Relaxed structures: BiVS4

A uniaxial stress strained BiVS4 along [11-20]. Positive strain is tensile. The atoms and the rest of the lattice relaxed, so that the only stress is the imposed one.

BiVS4 (P-6m2), +0.8% uniaxial strain along [11-20], spin-polarized, relaxed in PBE+D3(BJ) (VASP):
{"group": "Amm2", "cell": {"a": 11.948, "b": 3.433, "c": 5.891}, "sites": [["Bi", "2a", 0, 0, 0.9997], ["S", "4c", 0.1563, 0, 0.3342], ["S", "4c", 0.3821, 0, 0.9994], ["V", "2b", 0.5, 0, 0.3331]]}

BiVS4 (P-6m2), +1.6% uniaxial strain along [11-20], spin-polarized, relaxed in PBE+D3(BJ) (VASP):
{"group": "Amm2", "cell": {"a": 11.87, "b": 3.461, "c": 5.885}, "sites": [["Bi", "2a", 0, 0, 0.9993], ["S", "4c", 0.1567, 0, 0.3348], ["S", "4c", 0.3817, 0, 0.999], ["V", "2b", 0.5, 0, 0.333]]}

BiVS4 (P-6m2), +2.4% uniaxial strain along [11-20], spin-polarized, relaxed in PBE+D3(BJ) (VASP):
{"group": "Amm2", "cell": {"a": 11.724, "b": 3.488, "c": 5.896}, "sites": [["Bi", "2a", 0, 0, 0.0022], ["S", "4c", 0.1576, 0, 0.3386], ["S", "4c", 0.381, 0, 0.9954], ["V", "2b", 0.5, 0, 0.3297]]}

BiVS4 (P-6m2), +2.4% uniaxial strain along [11-20], other dimensions held, spin-polarized, relaxed in PBE+D3(BJ) (VASP):
{"group": "Amm2", "cell": {"a": 12.006, "b": 3.488, "c": 5.9}, "sites": [["Bi", "2a", 0, 0, 0.9993], ["S", "4c", 0.1547, 0, 0.3354], ["S", "4c", 0.3829, 0, 0.9986], ["V", "2b", 0.5, 0, 0.3327]]}
